Relaxed structures: TaW2Mo3

A uniaxial stress strained TaW2Mo3 along [100]. Positive strain is tensile. Indices refer to the conventional cell of the ordered crystal (Pm). The atoms and the rest of the lattice relaxed, so that the only stress is the imposed one.

TaW2Mo3 (Pm), -1.5% uniaxial strain along [100], relaxed in PBEsol (VASP):
{"group": "Pm", "cell": {"a": 2.702, "b": 4.486, "c": 7.781, "beta": 90.11}, "sites": [["Mo", "1a", 0.3355, 0, 0.3323], ["Mo", "1a", 0.9976, 0, 0.0033], ["Mo", "1b", 0.6715, 0.5, 0.1697], ["Ta", "1b", 0.3309, 0.5, 0.8351], ["W", "1a", 0.6686, 0, 0.6631], ["W", "1b", 0.9959, 0.5, 0.4966]]}

TaW2Mo3 (Pm), -0.75% uniaxial strain along [100], relaxed in PBEsol (VASP):
{"group": "Pm", "cell": {"a": 2.723, "b": 4.475, "c": 7.763, "beta": 90.13}, "sites": [["Mo", "1a", 0.3355, 0, 0.3323], ["Mo", "1a", 0.9977, 0, 0.0033], ["Mo", "1b", 0.6714, 0.5, 0.1697], ["Ta", "1b", 0.331, 0.5, 0.8351], ["W", "1a", 0.6687, 0, 0.6631], ["W", "1b", 0.9959, 0.5, 0.4966]]}

TaW2Mo3 (Pm), +0.75% uniaxial strain along [100], relaxed in PBEsol (VASP):
{"group": "Pm", "cell": {"a": 2.764, "b": 4.453, "c": 7.728, "beta": 90.14}, "sites": [["Mo", "1a", 0.3355, 0, 0.3323], ["Mo", "1a", 0.9976, 0, 0.0033], ["Mo", "1b", 0.671, 0.5, 0.1696], ["Ta", "1b", 0.331, 0.5, 0.8351], ["W", "1a", 0.6689, 0, 0.6631], ["W", "1b", 0.996, 0.5, 0.4966]]}

TaW2Mo3 (Pm), +1.5% uniaxial strain along [100], relaxed in PBEsol (VASP):
{"group": "Pm", "cell": {"a": 2.784, "b": 4.442, "c": 7.71, "beta": 90.15}, "sites": [["Mo", "1a", 0.3355, 0, 0.3323], ["Mo", "1a", 0.9974, 0, 0.0033], ["Mo", "1b", 0.6708, 0.5, 0.1696], ["Ta", "1b", 0.331, 0.5, 0.8351], ["W", "1a", 0.6691, 0, 0.6631], ["W", "1b", 0.9962, 0.5, 0.4966]]}

TaW2Mo3 (Pm), +1.5% uniaxial strain along [100], other dimensions held, relaxed in PBEsol (VASP):
{"group": "Pm", "cell": {"a": 2.784, "b": 4.463, "c": 7.746, "beta": 90.14}, "sites": [["Mo", "1a", 0.3355, 0, 0.3323], ["Mo", "1a", 0.9974, 0, 0.0033], ["Mo", "1b", 0.6711, 0.5, 0.1697], ["Ta", "1b", 0.331, 0.5, 0.835], ["W", "1a", 0.6691, 0, 0.663], ["W", "1b", 0.9959, 0.5, 0.4966]]}
